Relaxed structures from a DFT study of interstitial P in HfO2 (P42/nmc)

They can include metastable forms and reference structures, such as a clean host or a free molecule. Learned potentials proposed many of the starting structures, and made any amorphous part.

A periodic cell (Hf20O40P, charge -1), relaxed in r2SCAN:
61
Lattice="3.5764 7.1528 -5.2019 3.5764 7.1528 5.2019 7.1528 -3.5764 -5.2019" pbc="T T T"
O 9.924 2.641 -8.167
O 8.092 4.129 -7.364
Hf 6.234 4.369 -6.68
Hf 9.83 4.416 -6.383
O 13.05 9.803 -5.57
O 9.864 2.492 -5.458
O 6.15 6.043 -5.482
O 6.252 2.818 -5.408
O 9.86 6.247 -5.401
O 8.001 7.941 -5.072
O 4.225 4.469 -4.945
O 11.533 8.019 -4.874
O 8.242 4.47 -4.829
O 7.485 -2.785 -4.703
O 7.627 0.914 -4.696
Hf 11.699 6.237 -4.009
Hf 8.12 9.831 -3.958
Hf 8.018 2.687 -3.91
Hf 4.634 2.766 -3.885
Hf 4.59 6.228 -3.919
Hf 11.637 9.858 -3.883
Hf 8.254 6.234 -3.79
Hf 7.885 -0.981 -3.614
O 2.769 2.941 -3.12
O 6.362 6.576 -3.053
O 6.299 9.732 -3.005
O 9.703 2.545 -2.856
O 9.801 9.938 -2.874
O 6.005 -1.024 -2.755
O 6.346 2.749 -2.758
O 10.049 6.178 -2.78
O 4.531 0.983 -2.533
O 4.695 4.652 -2.386
O 8.256 8.049 -2.449
O 8.062 4.649 -2.268
O 11.566 8.322 -2.348
O 7.949 11.591 -2.326
O 7.972 0.67 -2.234
O 4.461 8.092 -2.193
Hf 2.732 4.599 -1.682
Hf 6.418 8.091 -1.497
Hf 2.918 0.443 -1.438
Hf 6.234 0.843 -1.255
Hf 6.186 11.616 -1.26
Hf 9.865 4.45 -1.23
Hf 9.937 8.075 -1.212
Hf 6.341 4.442 -1.132
P 1.901 2.456 -0.562
O 3.416 3.185 -0.413
O 6.461 6.396 -0.427
O 5.979 9.769 -0.438
O 9.606 6.29 -0.295
O 6.277 2.59 -0.232
O 8.036 8.266 0.125
O 7.945 4.51 0.371
O 4.295 7.953 0.434
O 5.033 4.575 0.477
Hf 8.041 6.426 1.077
Hf 4.361 6.203 1.409
O 6.376 6.119 2.268
O 4.505 7.593 3.039

A periodic cell (Hf20O40P, charge +1), relaxed in r2SCAN:
61
Lattice="3.5764 7.1528 -5.2019 3.5764 7.1528 5.2019 7.1528 -3.5764 -5.2019" pbc="T T T"
O 9.565 2.596 -7.839
O 7.935 4.546 -7.56
Hf 9.771 4.496 -6.495
Hf 6.267 4.339 -6.427
O 6.333 6.455 -5.675
O 6.376 2.574 -5.402
O 9.941 6.208 -5.438
O 9.813 2.763 -5.347
O 13.55 9.871 -5.337
O 4.481 4.284 -4.984
O 7.995 4.518 -4.96
O 8.449 8.021 -4.853
O 8.262 0.874 -4.782
O 11.581 8.14 -4.803
P 5.638 7.373 -4.408
Hf 11.562 6.271 -3.962
Hf 8.021 9.812 -4.011
Hf 4.624 2.558 -3.852
Hf 8.097 2.761 -3.854
Hf 8.047 6.302 -3.86
Hf 11.483 9.935 -3.894
Hf 7.95 -0.761 -3.698
Hf 4.081 5.735 -3.664
O 6.192 5.709 -3.061
O 6.288 9.951 -2.919
O 6.178 -0.914 -2.791
O 9.833 2.587 -2.78
O 6.339 2.689 -2.804
O 9.768 6.269 -2.817
O 9.8 9.767 -2.762
O 4.579 0.953 -2.379
O 4.394 8.034 -2.406
O 8.137 4.382 -2.312
O 7.932 7.941 -2.342
O 8.152 11.731 -2.295
O 8.035 0.82 -2.226
O 4.344 4.295 -2.245
O 11.619 7.725 -2.151
Hf 2.655 1.069 -1.721
Hf 9.735 7.97 -1.37
Hf 6.267 4.493 -1.343
Hf 9.841 4.506 -1.258
Hf 6.162 8.141 -1.289
Hf 6.329 11.664 -1.344
Hf 6.269 0.928 -1.181
Hf 2.587 4.498 -1.095
O 3.136 2.641 -0.463
O 6.346 6.284 -0.445
O 6.05 9.901 -0.391
O 6.3 2.764 -0.216
O 9.815 6.295 -0.172
O 1.108 1.298 -0.043
O 4.512 8.015 0.183
O 8.015 8.088 0.197
O 4.514 4.545 0.315
O 8.084 4.493 0.254
Hf 8.035 6.287 1.238
Hf 4.421 6.298 1.303
O 6.259 6.521 2.146
O 6.275 9.674 2.081
O 4.341 8.071 2.72

A periodic cell (Hf20O40P, charge +3), relaxed in r2SCAN:
61
Lattice="3.5764 7.1528 -5.2019 3.5764 7.1528 5.2019 7.1528 -3.5764 -5.2019" pbc="T T T"
O 9.888 2.774 -8.076
O 7.985 4.529 -7.623
Hf 9.843 4.42 -6.589
Hf 6.324 4.31 -6.427
O 6.152 6.21 -5.708
O 9.817 2.601 -5.479
O 9.656 6.208 -5.537
O 6.293 2.558 -5.369
O 13.386 9.681 -5.429
O 4.501 4.311 -5.086
O 7.943 0.693 -4.98
O 8.055 4.263 -5.044
O 11.315 8.098 -4.864
O 7.795 7.943 -4.562
Hf 4.349 6.08 -4.112
Hf 8.109 2.444 -3.974
Hf 8.291 5.916 -4.005
Hf 8.204 10.103 -3.958
Hf 8.219 -1.055 -3.835
Hf 4.642 2.645 -3.777
Hf 11.66 6.388 -3.802
Hf 11.634 9.773 -3.813
P 6.588 7.937 -3.481
O 6.327 6.378 -3.221
O 6.406 10.358 -3.06
O 6.307 -0.94 -2.93
O 2.765 2.726 -2.901
O 9.794 6.59 -2.914
O 6.416 2.716 -2.808
O 9.857 2.692 -2.822
O 9.82 9.716 -2.764
O 4.59 4.542 -2.475
O 8.288 11.768 -2.484
O 8.102 4.606 -2.397
O 8.098 0.902 -2.344
O 11.736 8.073 -2.308
O 4.563 1.03 -2.195
O 7.542 8.225 -2.23
O 4.606 8.207 -2.134
Hf 2.666 0.876 -1.465
Hf 6.411 11.603 -1.452
Hf 6.391 0.835 -1.334
Hf 2.822 4.401 -1.339
Hf 6.338 4.361 -1.311
Hf 9.937 7.967 -1.264
Hf 9.821 4.372 -1.213
Hf 6.113 8.105 -0.706
O 6.314 6.165 -0.371
O 9.53 6.215 -0.367
O 2.752 2.645 -0.337
O 6.024 2.625 -0.278
O 5.995 10.029 -0.224
O 4.51 4.572 0.123
O 7.975 4.301 0.216
O 0.63 0.826 0.29
O 4.343 8.089 0.391
O 7.954 8.099 0.351
Hf 8.098 6.155 1.226
Hf 4.435 6.256 1.302
O 6.267 6.689 2.074
O 4.37 8.275 2.927

A periodic cell (Hf20O40P, charge +5), relaxed in r2SCAN:
61
Lattice="3.5764 7.1528 -5.2019 3.5764 7.1528 5.2019 7.1528 -3.5764 -5.2019" pbc="T T T"
Hf 11.615 6.228 -8.257
O 9.754 2.611 -8.019
O 7.849 4.435 -7.661
O 8.053 0.293 -7.024
Hf 9.656 4.447 -6.445
Hf 6.249 4.466 -6.377
P 8.05 -0.93 -5.78
O 9.996 6.288 -5.559
O 9.646 2.548 -5.421
O 6.394 2.597 -5.445
O 6.126 6.312 -5.434
O 13.597 9.921 -5.424
O 8.035 8.09 -5.071
O 4.484 4.397 -5.017
O 8.037 4.506 -5.032
O 11.752 8.102 -4.709
O 7.995 0.372 -4.643
Hf 4.525 2.596 -3.959
Hf 7.993 6.294 -3.953
Hf 11.652 9.974 -4.006
Hf 8.049 2.619 -3.9
Hf 11.63 6.227 -3.909
Hf 4.467 6.294 -3.891
Hf 8.147 9.802 -3.839
O 2.81 2.624 -2.963
O 9.728 6.198 -2.994
O 9.944 9.513 -2.885
O 6.09 -1.133 -2.814
O 6.234 2.603 -2.839
O 9.909 2.705 -2.82
O 6.279 6.281 -2.84
O 6.42 9.913 -2.756
O 4.597 0.803 -2.458
O 7.954 4.326 -2.541
O 4.552 4.567 -2.529
O 7.959 8.031 -2.456
O 8.21 11.579 -2.451
O 8.088 0.963 -2.141
O 4.437 7.916 -2.125
Hf 9.629 4.36 -1.459
Hf 2.905 0.822 -1.414
Hf 2.882 4.534 -1.439
Hf 6.257 4.455 -1.396
Hf 9.644 8.078 -1.401
Hf 6.246 0.998 -1.205
Hf 6.291 7.924 -1.222
Hf 6.422 11.599 -1.21
O 2.56 2.678 -0.482
O 9.966 6.206 -0.5
O 6.136 9.759 -0.305
O 6.336 2.757 -0.208
O 6.188 6.151 -0.208
O 4.379 4.339 0.078
O 8.141 4.552 0.066
O 8.073 7.955 0.129
O 4.354 7.94 0.514
O 0.948 1.354 0.566
Hf 4.442 6.075 1.201
Hf 7.939 6.233 1.351
O 6.146 6.492 2.342
O 4.478 8.581 3.395

A periodic cell (Hf20O40P, charge -2, atomic moments summing to 0.7 μB), relaxed in r2SCAN:
61
Lattice="3.5764 7.1528 -5.2019 3.5764 7.1528 5.2019 7.1528 -3.5764 -5.2019" pbc="T T T"
O 9.913 2.584 -8.181
O 8.175 4.092 -7.457
Hf 6.393 4.486 -6.672
Hf 9.848 4.418 -6.417
O 13.032 9.826 -5.617
O 9.802 2.501 -5.481
O 5.846 6.092 -5.509
O 6.209 2.886 -5.395
O 9.918 6.21 -5.395
O 8.028 7.95 -5.05
O 8.123 4.516 -4.927
O 4.064 4.464 -4.826
O 11.592 7.976 -4.806
O 7.411 -2.714 -4.693
O 7.572 0.945 -4.641
Hf 11.713 6.16 -4.001
Hf 7.995 2.746 -3.909
Hf 4.616 2.783 -3.872
Hf 4.568 6.28 -3.907
Hf 8.155 9.843 -3.92
Hf 11.648 9.829 -3.904
Hf 8.274 6.248 -3.814
Hf 7.925 -0.931 -3.558
O 2.757 2.858 -3.054
O 6.39 6.585 -3.094
O 9.682 2.47 -2.896
O 6.339 9.803 -2.932
O 6.032 -1.034 -2.769
O 10.038 6.133 -2.821
O 9.831 9.955 -2.84
O 6.333 2.768 -2.744
O 4.569 0.982 -2.568
O 8.268 8.061 -2.457
O 8.073 4.593 -2.334
O 4.701 4.67 -2.347
O 11.559 8.293 -2.295
O 8.014 11.641 -2.252
O 7.962 0.652 -2.165
O 4.482 8.061 -2.228
Hf 2.728 4.566 -1.664
Hf 2.946 0.41 -1.471
Hf 6.438 8.073 -1.497
Hf 6.19 0.792 -1.258
Hf 9.878 4.498 -1.237
Hf 9.914 8.185 -1.188
Hf 6.22 11.599 -1.23
Hf 6.363 4.397 -1.14
P 1.949 2.385 -0.475
O 6.526 6.365 -0.487
O 3.449 3.173 -0.39
O 9.566 6.349 -0.365
O 5.968 9.726 -0.419
O 6.3 2.554 -0.215
O 8.016 8.286 0.122
O 7.961 4.503 0.344
O 4.318 7.886 0.379
O 5.056 4.574 0.481
Hf 8.065 6.425 1.052
Hf 4.343 6.173 1.428
O 6.359 6.136 2.191
O 4.493 7.641 2.973

A periodic cell (Hf20O40P, atomic moments summing to 0.8 μB), relaxed in r2SCAN:
61
Lattice="3.5764 7.1528 -5.2019 3.5764 7.1528 5.2019 7.1528 -3.5764 -5.2019" pbc="T T T"
O 9.615 2.534 -7.884
O 8.05 4.487 -7.621
Hf 6.374 4.327 -6.452
Hf 9.81 4.401 -6.469
O 6.713 6.18 -5.771
O 9.948 6.151 -5.509
O 6.37 2.527 -5.444
O 9.939 2.664 -5.382
O 13.475 9.834 -5.31
O 4.505 4.298 -4.979
O 8.128 4.353 -4.97
O 8.282 7.95 -5
O 7.546 -2.065 -4.909
O 8.265 0.845 -4.767
O 11.43 8.091 -4.743
P 5.269 7.749 -4.548
Hf 8.046 9.724 -4.085
Hf 7.974 6.176 -3.97
Hf 11.611 6.247 -3.884
Hf 11.516 9.905 -3.92
Hf 4.575 2.58 -3.823
Hf 8.104 2.68 -3.824
Hf 4.164 5.769 -3.687
Hf 8.17 -0.692 -3.531
O 6.172 5.823 -3.089
O 2.719 2.544 -2.976
O 6.274 -0.806 -2.867
O 6.331 2.746 -2.859
O 9.767 6.179 -2.948
O 9.867 2.67 -2.779
O 9.764 9.807 -2.831
O 6.489 10.11 -2.774
O 7.855 7.946 -2.483
O 4.667 0.968 -2.436
O 8.075 4.402 -2.359
O 4.455 8.033 -2.268
O 8.114 0.947 -2.172
O 4.37 4.325 -2.227
O 8.259 11.974 -2.21
O 11.544 7.766 -2.144
Hf 2.848 0.861 -1.586
Hf 9.645 8.02 -1.47
Hf 6.276 4.471 -1.345
Hf 9.803 4.525 -1.32
Hf 6.458 11.708 -1.313
Hf 6.314 0.833 -1.187
Hf 2.56 4.438 -1.156
Hf 6.209 8.147 -1.17
O 6.289 6.269 -0.453
O 9.361 6.357 -0.471
O 2.972 2.643 -0.39
O 6.246 2.696 -0.27
O 6.008 9.969 -0.314
O 7.996 4.446 0.223
O 7.897 8.165 0.17
O 4.547 8.019 0.323
O 4.574 4.473 0.374
Hf 8.122 6.278 1.184
Hf 4.493 6.241 1.335
O 6.357 6.566 2.078
O 4.467 8.051 2.969

A periodic cell (Hf20O40P, charge +2, atomic moments summing to 0.8 μB), relaxed in r2SCAN:
61
Lattice="3.5764 7.1528 -5.2019 3.5764 7.1528 5.2019 7.1528 -3.5764 -5.2019" pbc="T T T"
O 9.583 2.58 -7.854
O 7.938 4.51 -7.566
Hf 6.248 4.328 -6.452
Hf 9.764 4.483 -6.507
O 6.25 6.499 -5.632
O 6.347 2.578 -5.413
O 9.917 6.189 -5.407
O 9.798 2.769 -5.34
O 13.569 9.866 -5.325
O 4.508 4.35 -4.965
O 7.959 4.52 -4.975
O 8.231 0.881 -4.801
O 8.422 8.012 -4.839
O 11.571 8.139 -4.841
P 5.777 7.49 -4.42
Hf 11.588 6.279 -3.973
Hf 8.015 9.841 -4.001
Hf 4.638 2.59 -3.894
Hf 8.087 2.76 -3.868
Hf 11.485 9.918 -3.883
Hf 8.145 6.252 -3.832
Hf 7.925 -0.737 -3.696
Hf 4.134 5.831 -3.635
O 6.197 5.801 -3.072
O 6.257 9.892 -2.931
O 6.181 -0.949 -2.762
O 9.821 2.618 -2.764
O 6.332 2.735 -2.809
O 9.825 6.25 -2.791
O 9.784 9.765 -2.768
O 4.598 0.948 -2.408
O 4.399 7.92 -2.418
O 4.338 4.35 -2.275
O 8.131 4.442 -2.333
O 7.944 7.888 -2.331
O 8.116 11.685 -2.316
O 8.024 0.834 -2.242
O 11.617 7.769 -2.182
Hf 2.685 1.07 -1.781
Hf 9.744 7.967 -1.362
Hf 6.267 4.491 -1.349
Hf 9.837 4.489 -1.257
Hf 6.18 8.118 -1.274
Hf 6.319 11.676 -1.325
Hf 6.26 0.92 -1.162
Hf 2.583 4.507 -1.107
O 3.075 2.618 -0.471
O 6.347 6.262 -0.413
O 6.076 9.902 -0.395
O 6.271 2.769 -0.216
O 9.83 6.286 -0.16
O 1.058 1.205 0.053
O 8.095 4.467 0.239
O 4.528 8.014 0.191
O 8.003 8.078 0.202
O 4.469 4.542 0.295
Hf 8.038 6.266 1.23
Hf 4.417 6.294 1.306
O 6.294 9.702 2.07
O 6.265 6.464 2.177
O 4.364 8.067 2.738

A periodic cell (Hf20O40P, charge +4, atomic moments summing to 0.7 μB), relaxed in r2SCAN:
61
Lattice="3.5764 7.1528 -5.2019 3.5764 7.1528 5.2019 7.1528 -3.5764 -5.2019" pbc="T T T"
Hf 11.623 6.234 -8.264
O 9.792 2.636 -8.029
O 7.939 4.457 -7.625
O 8.03 0.293 -7.028
Hf 9.728 4.44 -6.36
Hf 6.256 4.466 -6.443
P 8.038 -0.924 -5.784
O 10.023 6.332 -5.501
O 9.612 2.512 -5.443
O 6.389 2.631 -5.448
O 6.133 6.282 -5.431
O 13.644 9.956 -5.446
O 8.021 8.086 -5.1
O 4.477 4.398 -5.011
O 8.055 4.51 -5.022
O 7.95 0.389 -4.645
O 11.936 8.114 -4.642
Hf 4.493 2.587 -3.977
Hf 8.002 6.301 -3.962
Hf 11.648 10.01 -4.01
Hf 8.036 2.62 -3.909
Hf 11.623 6.226 -3.902
Hf 4.473 6.271 -3.903
Hf 8.236 9.847 -3.829
O 2.801 2.744 -2.954
O 9.717 6.111 -2.986
O 6.214 2.52 -2.876
O 6.295 6.359 -2.861
O 6.081 -0.986 -2.752
O 9.881 2.682 -2.836
O 10.016 9.512 -2.835
O 6.43 9.867 -2.748
O 4.468 0.838 -2.503
O 7.893 4.299 -2.542
O 4.616 4.583 -2.536
O 8.047 8.036 -2.491
O 8.153 11.565 -2.418
O 8.079 0.932 -2.098
O 4.449 7.964 -2.094
Hf 9.616 4.366 -1.52
Hf 2.896 4.516 -1.514
Hf 2.853 0.813 -1.358
Hf 6.149 0.932 -1.33
Hf 6.257 4.435 -1.296
Hf 6.366 7.945 -1.307
Hf 9.669 8.091 -1.347
Hf 6.364 11.601 -1.138
O 2.531 2.7 -0.484
O 9.969 6.187 -0.507
O 6.151 9.708 -0.275
O 6.374 2.659 -0.242
O 6.161 6.208 -0.229
O 4.357 4.309 0.014
O 8.16 4.563 0.014
O 8.085 7.943 0.111
O 0.959 1.352 0.562
O 4.227 7.915 0.555
Hf 4.452 6.016 1.198
Hf 7.859 6.181 1.368
O 6.085 6.488 2.396
O 4.483 8.585 3.38

A periodic cell (Hf20O40P, charge +4, atomic moments summing to 0.7 μB), relaxed in r2SCAN:
61
Lattice="3.5764 7.1528 -5.2019 3.5764 7.1528 5.2019 7.1528 -3.5764 -5.2019" pbc="T T T"
O 9.859 2.843 -8.033
O 7.896 4.519 -7.714
Hf 6.243 4.335 -6.477
Hf 9.778 4.479 -6.545
O 6.412 6.245 -5.855
O 9.618 6.324 -5.542
O 13.522 9.662 -5.454
O 6.282 2.617 -5.397
O 9.828 2.61 -5.408
O 8.105 4.326 -5.161
O 7.943 0.8 -5.063
O 4.625 4.408 -5.021
O 11.555 8.054 -5.023
O 7.63 8.112 -4.314
Hf 8.15 6.042 -4.084
Hf 4.341 6.141 -4.051
Hf 8.088 -0.914 -4.003
Hf 8.022 2.567 -4.026
Hf 4.55 2.706 -3.797
Hf 11.561 6.395 -3.8
Hf 11.551 9.738 -3.807
O 6.275 6.423 -3.249
P 6.437 8.072 -3.08
O 6.39 10.005 -2.976
O 6.362 -1.172 -2.897
O 2.662 2.688 -2.86
O 9.721 6.631 -2.935
O 9.678 2.638 -2.761
O 6.369 2.673 -2.804
O 9.736 9.723 -2.779
O 8.067 0.746 -2.464
O 4.523 4.507 -2.458
O 8.076 4.576 -2.54
O 8.135 11.792 -2.473
O 11.671 8.096 -2.377
O 4.517 1.039 -2.102
O 5.021 8.065 -2.095
O 7.548 8.122 -1.946
Hf 2.613 0.946 -1.428
Hf 6.369 0.891 -1.382
Hf 6.318 4.346 -1.363
Hf 2.738 4.472 -1.355
Hf 6.261 11.521 -1.365
Hf 9.762 4.307 -1.259
Hf 9.749 7.985 -1.256
O 6.801 6.063 -0.561
O 2.768 2.754 -0.314
O 9.741 6.153 -0.307
Hf 6.229 7.933 -0.31
O 6.109 2.599 -0.218
O 6.296 9.927 -0.116
O 8.114 4.184 0.144
O 4.646 4.701 0.116
O 0.846 0.826 0.222
O 4.228 8.127 0.292
O 8.215 8.026 0.47
Hf 4.584 3.007 1.177
Hf 8.128 6.013 1.172
Hf 4.213 6.314 1.386
O 6.208 6.865 1.708
O 4.303 8.13 2.839

A periodic cell (Hf20O40P, charge +3), relaxed in r2SCAN:
61
Lattice="3.5764 7.1528 -5.2019 3.5764 7.1528 5.2019 7.1528 -3.5764 -5.2019" pbc="T T T"
O 9.912 2.626 -7.991
Hf 11.56 6.32 -7.687
O 8.131 4.496 -7.543
Hf 6.372 4.373 -6.453
Hf 9.795 4.141 -6.373
O 10.175 6.137 -5.907
O 6.305 2.652 -5.353
O 6.318 6.117 -5.355
O 13.38 9.663 -5.364
O 9.751 2.439 -5.347
O 4.447 4.347 -5.054
P 7.962 -0.871 -4.937
O 7.863 0.771 -4.873
O 8.208 4.415 -4.918
O 8.077 8.011 -4.909
O 11.285 8.03 -4.767
Hf 11.57 6.138 -4.081
Hf 4.493 6.167 -3.918
Hf 7.997 6.201 -3.855
Hf 11.668 9.737 -3.884
Hf 4.556 2.611 -3.829
Hf 8.099 2.556 -3.816
Hf 8.141 9.802 -3.827
O 9.8 6.427 -3.086
O 6.309 10.221 -3.112
O 6.068 -0.334 -3.002
O 6.307 2.638 -2.763
O 9.935 2.598 -2.785
O 9.873 9.839 -2.76
O 6.302 6.258 -2.743
O 4.603 4.453 -2.471
O 8.105 4.412 -2.375
O 8.255 11.652 -2.424
O 4.473 7.888 -2.323
O 7.965 8.182 -2.291
O 11.645 8.266 -2.22
O 4.26 1.365 -2.144
O 8.088 1.146 -2.048
Hf 2.801 4.416 -1.518
Hf 6.319 4.376 -1.361
Hf 9.85 8.15 -1.405
Hf 6.52 11.61 -1.352
Hf 2.556 0.658 -1.334
Hf 9.872 4.206 -1.322
Hf 6.113 1.037 -1.182
Hf 6.303 7.771 -1.167
O 5.818 9.761 -0.707
O 2.13 2.634 -0.623
O 10.195 6.186 -0.596
O 6.298 2.799 -0.118
O 6.272 6.014 -0.128
O 0.874 0.673 0.069
O 4.322 4.292 0.117
O 8.328 4.473 0.243
O 4.463 7.802 0.22
O 7.895 7.988 0.292
Hf 4.492 6.053 1.245
Hf 8.012 6.132 1.331
O 6.211 10.192 1.944
O 6.315 6.317 2.415
O 4.461 8.097 2.737

A periodic cell (Hf20O40P, charge +1), relaxed in r2SCAN:
61
Lattice="3.5764 7.1528 -5.2019 3.5764 7.1528 5.2019 7.1528 -3.5764 -5.2019" pbc="T T T"
O 9.951 2.595 -7.978
Hf 11.611 6.277 -7.876
O 8.068 4.232 -7.286
Hf 9.805 4.177 -6.287
O 10.228 6.259 -5.866
O 6.526 5.923 -5.363
O 9.775 2.366 -5.315
O 6.324 2.737 -5.314
O 13.128 10.174 -5.34
P 8.084 -0.881 -5.18
O 8.073 7.911 -5.075
O 4.343 4.531 -5.027
O 7.829 0.749 -4.816
O 11.839 8.112 -4.782
O 8.526 4.427 -4.68
Hf 11.714 6.154 -4.112
Hf 4.632 2.766 -3.865
Hf 8.131 9.73 -3.892
Hf 8.141 2.655 -3.772
Hf 4.566 6.247 -3.804
Hf 8.066 6.199 -3.813
Hf 11.662 9.852 -3.753
O 2.759 3.086 -3.226
O 6.332 9.339 -3.193
O 6.062 -0.605 -3.043
O 9.979 6.259 -3.007
O 6.324 6.373 -2.837
O 6.318 2.607 -2.748
O 9.972 2.78 -2.695
O 9.795 9.787 -2.747
O 4.288 1.08 -2.447
O 4.707 4.486 -2.419
O 8.202 7.949 -2.426
O 7.889 11.463 -2.42
O 4.4 7.888 -2.282
O 8.113 1.093 -2.198
O 8.069 4.453 -2.245
O 11.676 8.237 -2.188
Hf 2.871 4.422 -1.554
Hf 6.03 0.937 -1.369
Hf 10.075 4.647 -1.439
Hf 6.434 7.974 -1.421
Hf 9.713 11.483 -1.417
Hf 2.697 0.515 -1.273
Hf 9.926 8.016 -1.287
Hf 6.387 4.369 -1.103
Hf 6.222 11.967 -1.038
O 5.787 9.842 -0.817
O 2.485 2.619 -0.542
O 9.076 6.239 -0.512
O 6.139 6.273 -0.256
O 6.265 2.541 -0.163
O 1.036 0.453 -0.076
O 4.473 4.301 0.163
O 7.776 8.292 0.171
O 4.291 7.859 0.296
O 7.554 4.487 0.617
Hf 7.924 6.405 1.145
Hf 4.464 6.087 1.25
O 6.205 6.115 2.455
O 4.735 8.211 2.697

A periodic cell (Hf20O40P, charge -1), relaxed in r2SCAN:
61
Lattice="3.5764 7.1528 -5.2019 3.5764 7.1528 5.2019 7.1528 -3.5764 -5.2019" pbc="T T T"
Hf 11.617 6.337 -7.932
O 9.649 2.493 -7.847
O 8.354 4.613 -7.667
Hf 6.513 4.504 -6.69
Hf 9.906 4.074 -6.261
O 10.29 6.19 -6.07
O 6.588 6.057 -5.478
O 6.038 2.936 -5.336
O 13.534 10.045 -5.329
O 7.91 1.205 -5.186
P 7.785 -1.677 -5.03
O 8.282 4.284 -5.008
O 8.405 7.778 -4.924
O 11.877 8.147 -4.86
O 4.003 4.415 -4.704
O 5.265 7.771 -4.671
Hf 11.567 6.3 -4.13
Hf 8.077 9.675 -4.022
Hf 11.621 9.91 -3.975
Hf 7.888 6.103 -3.858
Hf 7.952 2.627 -3.763
Hf 4.437 2.704 -3.745
Hf 4.278 6.136 -3.693
O 6.218 -0.147 -3.265
O 9.802 5.808 -3.289
O 6.388 10.331 -3.13
O 9.762 2.671 -2.809
O 6.169 6.167 -2.761
O 9.924 9.895 -2.755
O 6.17 2.681 -2.744
O 7.96 8.119 -2.467
O 4.334 1.01 -2.358
O 7.871 4.414 -2.419
O 11.315 7.739 -2.406
O 4.415 7.876 -2.276
O 8.031 1.143 -2.162
O 4.367 4.444 -2.189
O 8.177 11.94 -2.016
Hf 9.745 4.55 -1.503
Hf 6.058 0.936 -1.372
Hf 2.628 0.762 -1.316
Hf 2.357 4.198 -1.308
Hf 6.324 7.87 -1.26
Hf 6.166 4.418 -1.17
Hf 9.757 8.31 -1.226
Hf 6.347 11.816 -1.203
O 9.182 6.453 -0.753
O 5.802 9.794 -0.779
O 3.331 2.601 -0.492
O 6.367 2.578 -0.206
O 3.015 5.87 -0.159
O 6.298 6.232 -0.205
O 7.996 4.454 0.173
O 7.784 8.252 0.227
O 4.436 7.915 0.329
O 4.987 4.373 0.604
Hf 8.105 6.281 1.135
Hf 4.49 6.152 1.437
O 6.088 9.801 2.219
O 6.419 6.222 2.325
O 4.475 7.696 2.939

A periodic cell (Hf20O40P, charge -3), relaxed in r2SCAN:
61
Lattice="3.5764 7.1528 -5.2019 3.5764 7.1528 5.2019 7.1528 -3.5764 -5.2019" pbc="T T T"
O 9.944 4.077 -8.789
O 9.44 1.81 -8.203
O 7.915 4.468 -7.676
Hf 9.751 4.591 -6.641
Hf 6.373 4.238 -6.371
O 6.929 6.17 -6.007
O 10.255 2.788 -5.939
O 13.334 9.753 -5.525
O 6.245 2.472 -5.326
O 9.784 6.157 -5.319
O 6.386 -0.768 -5.163
O 4.67 4.602 -5.136
O 8.164 4.246 -4.986
O 8.442 8.129 -4.907
O 8.498 0.964 -4.751
O 11.333 8.013 -4.684
P 5.315 7.889 -4.531
Hf 7.88 6.361 -4.146
Hf 8.13 9.899 -4.027
Hf 11.65 10.029 -4.01
Hf 4.451 2.619 -3.858
Hf 8.086 2.675 -3.703
Hf 4.123 5.914 -3.742
Hf 11.329 6.269 -3.669
Hf 7.977 -0.691 -3.642
O 6.32 5.545 -3.228
O 10.053 2.446 -3.132
O 6.412 10.148 -2.955
O 6.287 2.657 -2.791
O 9.472 6.192 -2.693
O 9.956 9.604 -2.745
O 6.184 -0.615 -2.608
O 7.831 8.04 -2.463
O 8.429 11.633 -2.492
O 4.537 1.061 -2.43
O 4.407 4.271 -2.423
O 8.172 0.965 -2.134
O 8.27 4.031 -2.146
O 4.463 8.746 -1.978
O 11.439 7.433 -1.899
Hf 2.678 0.891 -1.591
Hf 6.624 11.71 -1.549
Hf 6.31 4.482 -1.446
Hf 9.582 7.968 -1.388
Hf 2.604 4.361 -1.269
Hf 6.218 8.321 -1.234
Hf 6.365 0.922 -1.105
Hf 9.855 4.564 -0.961
O 5.931 6.384 -0.798
O 3.196 2.626 -0.509
O 6.612 10.06 -0.332
O 6.433 2.802 -0.211
O 4.633 4.483 0.135
O 7.882 4.786 0.138
O 7.941 7.95 0.161
O 4.7 8.241 0.412
Hf 4.559 6.316 0.96
Hf 8.152 6.346 1.413
O 6.263 6.611 1.961
O 6.161 9.713 2.188
O 4.278 8.113 2.999

A periodic cell (Hf20O40P, charge +5), relaxed in HSE06:
61
Lattice="3.5764 7.1528 -5.2019 3.5764 7.1528 5.2019 7.1528 -3.5764 -5.2019" pbc="T T T"
Hf 11.616 6.229 -8.277
O 9.748 2.621 -8.002
O 7.853 4.441 -7.676
O 8.053 0.285 -7.028
Hf 9.665 4.444 -6.439
Hf 6.249 4.465 -6.382
P 8.049 -0.93 -5.779
O 9.988 6.289 -5.532
O 9.647 2.54 -5.406
O 6.394 2.596 -5.428
O 6.128 6.311 -5.417
O 13.598 9.927 -5.408
O 8.034 8.096 -5.081
O 4.49 4.396 -5.031
O 8.031 4.507 -5.046
O 7.995 0.368 -4.667
O 11.755 8.109 -4.722
Hf 4.524 2.596 -3.957
Hf 7.993 6.296 -3.951
Hf 11.656 9.988 -4.015
Hf 8.045 2.615 -3.897
Hf 11.629 6.228 -3.903
Hf 4.469 6.295 -3.889
Hf 8.149 9.806 -3.828
O 9.72 6.203 -2.976
O 2.816 2.626 -2.947
O 9.955 9.527 -2.876
O 6.093 -1.126 -2.791
O 6.227 2.607 -2.813
O 9.916 2.695 -2.804
O 6.287 6.278 -2.814
O 6.417 9.916 -2.735
O 7.956 4.329 -2.561
O 4.597 0.805 -2.474
O 4.549 4.562 -2.55
O 7.956 8.036 -2.471
O 8.208 11.574 -2.465
O 8.082 0.964 -2.158
O 4.443 7.915 -2.143
Hf 9.633 4.363 -1.468
Hf 2.902 0.824 -1.419
Hf 2.881 4.529 -1.45
Hf 6.256 4.453 -1.403
Hf 9.644 8.076 -1.405
Hf 6.246 0.992 -1.2
Hf 6.292 7.923 -1.216
Hf 6.415 11.598 -1.206
O 2.549 2.68 -0.482
O 9.975 6.203 -0.5
O 6.146 9.755 -0.281
O 6.33 2.756 -0.189
O 6.191 6.146 -0.191
O 8.135 4.557 0.044
O 4.382 4.331 0.058
O 8.075 7.949 0.12
O 0.944 1.36 0.543
O 4.355 7.933 0.5
Hf 4.439 6.06 1.193
Hf 7.936 6.229 1.358
O 6.137 6.48 2.352
O 4.478 8.589 3.389
